Na2Li2OI2 (I4/mmm)

The starting structure is that of Na4OBr2 (I4/mmm), with Br replaced by I and half of the Na replaced by Li in one ordered arrangement.

Method
We optimised the atoms and lattice with plane-wave PBEsol in VASP, keeping the symmetry. We then ran the hybrid HSE06@PBE (GPAW) and mBJ (VASP) on the result. For comparison we relaxed it with the machine-learned potential SevenNet-0.

Computing times, on virtual CPUs of a shared server
Method | k-points | One run
PBEsol (VASP) | 6×6×6 | not given
mBJ (VASP) | 6×6×6 | not given
HSE06@PBE (GPAW) | 3×3×3 | 2.7 min on 2 CPUs
SevenNet-0 | n/a | under 1 s on 1 CPU
One run is the wall time to compute the 7-atom cell from scratch, at fixed geometry with those k-points, plus any analysis of its bands, orbitals and charges, which differs between methods.

A machine-learned potential finds that this structure, once disturbed, distorts and gains at least 7 meV per atom. Spin-orbit coupling is left out of the properties listed below, though the crystal holds I. The formation energy's elemental references include the I2 molecule.

Properties
Band gap (eV): PBEsol gives 3.19, HSE06@PBE gives 4.66, mBJ gives 4.93
Formation energy (eV/atom): PBEsol gives −1.449, SevenNet-0 gives −1.408
Volume per atom (Å³): PBEsol gives 21.65, SevenNet-0 gives 22.78
Bulk modulus (GPa): SevenNet-0 gives 21
Harmonic-mean electron mass (m_e): PBEsol gives 0.299

In PBEsol the gap is direct; the valence edge is mainly O p and I p; the conduction edge is mainly I s and Na s.

Stability
At 0 K, SevenNet-0 finds it unstable, with imaginary vibration in a supercell of 56 atoms (down to 51i cm⁻¹).

Structure
Tetragonal, I4/mmm (No. 139), with a = 4.666 Å, c = 13.922 Å
Li 4e (0, 0, 0.1311)
O 2a (0, 0, 0)
Na 4c (0, 1/2, 0)
I 4e (0, 0, 0.3403)

Na has 4 I at 3.22 and 2 O at 2.33 Å; Li has 5 I at 2.91 to 3.32 and 1 O at 1.83 Å.